Relaxed structures: Si2GeN4

In Si2GeN4, one N atom in 16 (site 2 of 4) was replaced by C, O or S. All runs used one cell of 28 atoms, in which the atoms and the lattice relaxed.

S substituting for N (site 2 of 4) in Si2GeN4 (P21/m), 1 in 16, relaxed in PBEsol (VASP):
28
Lattice="0 0 6.0407 7.9512 0.0482 0 -3.9335 6.7525 0" pbc="T T T"
Si 4.061 4 0.609
Ge 5.412 1.188 0.748
Si 2.299 1.633 0.75
N 2.48 4.696 0.708
N -1.323 6.69 0.698
N -0.996 2.223 0.766
N 3.918 2.302 0.755
N 5.281 0.067 2.265
N 1.452 2.039 2.265
Si -0.178 2.718 2.265
N 0.174 4.423 2.265
S 4.997 4.912 2.265
Si 1.776 5.072 2.265
Ge -0.792 5.961 2.265
Ge 5.412 1.188 3.782
Si 2.299 1.633 3.781
N -0.996 2.223 3.765
N 3.918 2.302 3.776
N 2.48 4.696 3.822
N -1.323 6.69 3.832
Si 4.061 4 3.922
N 5.454 0.138 5.286
N 1.438 2.031 5.286
Si -0.187 2.707 5.286
N 0.023 4.438 5.286
N 4.953 4.521 5.286
Si 1.608 5.148 5.286
Ge -1.453 5.573 5.286
